Trigonal SrSnS3 from first principles

This crystal was built from SrGeS3 (R3m; itself made from Bi2Se3 by substitution) by replacing Ge by Sn.

Method
The geometry is from rev-vdW-DF2 (VASP, 500 eV cutoff) under symmetry constraints. Single-point runs followed with the hybrid HSE06@PBE (GPAW), GLLB-SC (GPAW) and LDA (GPAW).

Computing times, on virtual CPUs of a shared server
Method | k-points | One run
rev-vdW-DF2 (VASP) | 11×11×11 | not given
LDA (GPAW) | 11×11×11 | 11 min on 2 CPUs
GLLB-SC (GPAW) | 11×11×11 | 15 min on 2 CPUs
HSE06@PBE (GPAW) | 6×6×6 | 24 min on 4 CPUs
One run is the wall time to compute the 5-atom cell from scratch, at fixed geometry with those k-points, plus any analysis of its bands, orbitals and charges, which differs between methods.

A machine-learned potential finds that this structure, once disturbed, distorts and gains at least 162 meV per atom. The formation energy's elemental references include the S8 molecule.

Structure
The crystal is trigonal (R3m). Its primitive cell in JSON:
{"lattice_angstrom": [[-4.0546, 0.0, 0.0], [2.0273, -3.5114, 0.0], [2.0273, 1.1704, 8.47]], "species": ["S", "S", "S", "Sn", "Sr"], "fractional": [[0.983, 0.9915, 0.9745], [0.5999, 0.7999, 0.3998], [0.4217, 0.2108, 0.6325], [0.1862, 0.5931, 0.7793], [0.8092, 0.4046, 0.2138]]}

Sr has 6 S at 2.82 to 3.10 Å; Sn has 6 S at 2.65 to 2.87 Å.

Properties
Property | Method and value
Band gap (eV) | rev-vdW-DF2 gives 0.32, HSE06@PBE gives 0.68, GLLB-SC gives 0.77, LDA gives 0.30
Formation energy (eV/atom) | rev-vdW-DF2 gives −0.929
Volume per atom (Å³) | rev-vdW-DF2 gives 24.12
Harmonic-mean electron mass (m_e) | GLLB-SC gives 0.273, LDA gives 0.249
Harmonic-mean hole mass (m_e) | GLLB-SC gives 1.40, LDA gives 1.27

In rev-vdW-DF2 the gap is indirect; the valence edge is mainly S p; the conduction edge is mainly S p.